Relaxed structures: KCdAs

In KCdAs, every K atom was replaced by Rb or Cs. Each began in the structure of KCdAs, and the atoms and the lattice relaxed within its symmetry.

KCdAs (P4/nmm), relaxed in r2SCAN (VASP):
{"group": "P4/nmm", "origin": 2, "cell": {"a": 4.572, "c": 7.917}, "sites": [["As", "2c", 0.25, 0.25, 0.2067], ["Cd", "2a", 0.25, 0.75, 0], ["K", "2c", 0.25, 0.25, 0.6509]]}

KCdAs (P4/nmm), relaxed in PBEsol+D3(BJ) (GPAW):
{"group": "P4/nmm", "origin": 2, "cell": {"a": 4.426, "c": 7.68}, "sites": [["As", "2c", 0.25, 0.25, 0.2136], ["Cd", "2a", 0.25, 0.75, 0], ["K", "2c", 0.25, 0.25, 0.6475]]}

KCdAs (P4/nmm), relaxed in LAK (VASP):
{"group": "P4/nmm", "origin": 2, "cell": {"a": 4.641, "c": 7.953}, "sites": [["As", "2c", 0.25, 0.25, 0.2098], ["Cd", "2a", 0.25, 0.75, 0], ["K", "2c", 0.25, 0.25, 0.6487]]}

RbCdAs (P4/nmm), relaxed in r2SCAN (VASP):
{"group": "P4/nmm", "origin": 2, "cell": {"a": 4.638, "c": 8.256}, "sites": [["As", "2c", 0.25, 0.25, 0.1942], ["Cd", "2a", 0.25, 0.75, 0], ["Rb", "2c", 0.25, 0.25, 0.6505]]}

RbCdAs (P4/nmm), relaxed in LAK (VASP):
{"group": "P4/nmm", "origin": 2, "cell": {"a": 4.71, "c": 8.294}, "sites": [["As", "2c", 0.25, 0.25, 0.1972], ["Cd", "2a", 0.25, 0.75, 0], ["Rb", "2c", 0.25, 0.25, 0.6482]]}

CsCdAs (P4/nmm), relaxed in r2SCAN (VASP):
{"group": "P4/nmm", "origin": 2, "cell": {"a": 4.682, "c": 8.756}, "sites": [["As", "2c", 0.25, 0.25, 0.18], ["Cd", "2a", 0.25, 0.75, 0], ["Cs", "2c", 0.25, 0.25, 0.6499]]}

CsCdAs (P4/nmm), relaxed in PBEsol+D3(BJ) (GPAW):
{"group": "P4/nmm", "origin": 2, "cell": {"a": 4.511, "c": 8.373}, "sites": [["As", "2c", 0.25, 0.25, 0.1898], ["Cd", "2a", 0.25, 0.75, 0], ["Cs", "2c", 0.25, 0.25, 0.6413]]}

CsCdAs (P4/nmm), relaxed in LAK (VASP):
{"group": "P4/nmm", "origin": 2, "cell": {"a": 4.777, "c": 8.807}, "sites": [["As", "2c", 0.25, 0.25, 0.1818], ["Cd", "2a", 0.25, 0.75, 0], ["Cs", "2c", 0.25, 0.25, 0.6468]]}

RbCdAs (P4/nmm), held on the lattice of KCdAs, relaxed in r2SCAN (VASP):
{"group": "P4/nmm", "origin": 2, "cell": {"a": 4.572, "c": 7.917}, "sites": [["As", "2c", 0.25, 0.25, 0.2011], ["Cd", "2a", 0.25, 0.75, 0], ["Rb", "2c", 0.25, 0.25, 0.6438]]}

RbCdAs (P4/nmm), held on the lattice of KCdAs, relaxed in LAK (VASP):
{"group": "P4/nmm", "origin": 2, "cell": {"a": 4.641, "c": 7.958}, "sites": [["As", "2c", 0.25, 0.25, 0.2035], ["Cd", "2a", 0.25, 0.75, 0], ["Rb", "2c", 0.25, 0.25, 0.6433]]}
